Relaxed structures: WO3

The amount of F in WO3 was varied, by putting it in place of one O atom (next to 2 W) in cells of 32, 16 and 8 atoms. In each cell the atoms and the lattice relaxed.

F substituting for O (next to 2 W) in WO3 (Cmcm), 4.17% F, relaxed in PBE (VASP):
{"group": "C2/m", "cell": {"a": 10.829, "b": 10.814, "c": 9.439, "beta": 124.92}, "sites": [["F", "2d", 0, 0.5, 0.5], ["O", "2c", 0, 0, 0.5], ["O", "4f", 0.25, 0.25, 0.5], ["O", "4g", 0, 0.25, 0], ["O", "4i", 0.2496, 0, 0.9981], ["O", "8j", 0.0011, 0.3756, 0.749], ["O", "8j", 0.0015, 0.1247, 0.7498], ["O", "8j", 0.2495, 0.3755, 0.2504], ["O", "8j", 0.2499, 0.3759, 0.7493], ["W", "4i", 0.1249, 0, 0.7427], ["W", "4i", 0.1358, 0.5, 0.7689], ["W", "8j", 0.1227, 0.249, 0.2504]]}

F substituting for O (next to 2 W) in WO3 (Cmcm), 8.33% F, spin-polarized, relaxed in PBE (VASP):
{"group": "C2/m", "cell": {"a": 16.57, "b": 5.398, "c": 5.398, "beta": 109.0}, "sites": [["F", "2a", 0, 0, 0], ["O", "2d", 0, 0.5, 0.5], ["O", "4i", 0.2482, 0.5, 0.7482], ["O", "8j", 0.1251, 0.2493, 0.876], ["O", "8j", 0.1251, 0.2492, 0.3745], ["W", "4i", 0.1205, 0.5, 0.6207], ["W", "4i", 0.1357, 0, 0.1359]]}

F substituting for O (next to 2 W) in WO3 (Cmcm), 16.7% F, relaxed in PBE (VASP):
{"group": "P4/mmm", "cell": {"a": 3.82, "c": 7.918}, "sites": [["F", "1b", 0, 0, 0.5], ["O", "1a", 0, 0, 0], ["O", "4i", 0, 0.5, 0.2472], ["W", "2g", 0, 0, 0.2366]]}
